Relaxed structures: Mn3Co3Pt2

The amount of Au in Mn3Co3Pt2 was varied, by putting it in place of one Pt atom (next to 8 Co and 4 Mn) in cells of 32 and 16 atoms. In each cell the atoms and the lattice relaxed.

Au substituting for Pt (next to 8 Co and 4 Mn) in Mn3Co3Pt2 (P4mm), 12.5% Au, spin-polarized, not the ground state, relaxed in PBE:
{"group": "I4mm", "cell": {"a": 7.58, "c": 14.97}, "sites": [["Au", "2a", 0, 0, 0.248], ["Co", "8c", 0.2491, 0.2491, 0.7377], ["Co", "8d", 0, 0.2504, 0.63], ["Co", "8d", 0, 0.2514, 0.1293], ["Mn", "8c", 0.2495, 0.2495, 0.0112], ["Mn", "8d", 0, 0.249, 0.8708], ["Mn", "8d", 0, 0.2531, 0.3729], ["Pt", "2a", 0, 0, 0.0018], ["Pt", "2a", 0, 0, 0.501], ["Pt", "2a", 0, 0, 0.7456], ["Pt", "4b", 0, 0.5, 0.0019], ["Pt", "4b", 0, 0.5, 0.2463]]}

Au substituting for Pt (next to 8 Co and 4 Mn) in Mn3Co3Pt2 (P4mm), 25% Au, spin-polarized, not the ground state, relaxed in PBE:
{"group": "I4mm", "cell": {"a": 5.407, "c": 14.834}, "sites": [["Au", "2a", 0, 0, 0.2465], ["Co", "4b", 0, 0.5, 0.2373], ["Co", "8c", 0.2464, 0.2464, 0.6289], ["Mn", "4b", 0, 0.5, 0.0119], ["Mn", "8c", 0.2478, 0.2478, 0.8725], ["Pt", "2a", 0, 0, 0.0033], ["Pt", "2a", 0, 0, 0.4998], ["Pt", "2a", 0, 0, 0.7466]]}
